Monoclinic Zr3Ni4Si2Ge2 from first principles

Zr3Ni4Si2Ge2 was derived from Zr3Ni4Ge4 (Immm) by replacing 50% of the Ge by Si in an ordered pattern.

VASP relaxed the cell in r2SCAN, with PBE PAW potentials (Si, Ni, Ge_d, Zr_sv), a 500 eV cutoff, Gaussian smearing of 0.1 eV. A copy was also relaxed with the machine-learned potential MACE-MPA-0.

Computing times, on virtual CPUs of a shared Intel Xeon server
Method | k-points | One run
r2SCAN (VASP) | 8×8×8 | not given
r2SCAN (GPAW) | 8×8×8 | 25 min on 8 CPUs
MACE-MPA-0 | n/a | under 1 s on 1 CPU
One run is the wall time to compute the 11-atom cell from scratch, at fixed geometry with those k-points, plus any analysis of its bands, orbitals and charges, which differs between methods.

The properties listed below are for a state with no moment on Ni. The density of states is a broadened average over interpolated bands, and can be 20% or more from the value at the Fermi level itself.

data_Zr3Ni4Si2Ge2
_symmetry_space_group_name_H-M 'Cm'
_symmetry_Int_Tables_number 8
_cell_length_a 14.331
_cell_length_b 3.885
_cell_length_c 6.438
_cell_angle_alpha 90
_cell_angle_beta 116.61
_cell_angle_gamma 90
loop_
_atom_site_label
_atom_site_fract_x
_atom_site_fract_y
_atom_site_fract_z
Ni1 0.321 0 0.0154
Ni2 0.6745 0 0.9709
Ni3 0.3267 0 0.6325
Ni4 0.6811 0 0.3865
Ge1 0.5001 0 0.3025
Si1 0.4998 0 0.6953
Ge2 0.2127 0 0.2142
Si2 0.7856 0 0.7877
Zr1 0.9976 0 0.9913
Zr2 0.8729 0 0.3743
Zr3 0.128 0 0.6292

Property | r2SCAN | MACE-MPA-0
Formation energy (eV/atom) | −0.845 | −0.792
Volume per atom (Å³) | 14.57 | 14.85
Bulk modulus (GPa) | n/a | 161
Density of states within 0.4 eV of E_F (states/eV per atom) | 0.39 | n/a

It has no band gap in r2SCAN, and the states at the Fermi level are mainly Ni d and Zr d.

At 0 K, MACE-MPA-0 finds no imaginary vibration in a supercell of 44 atoms.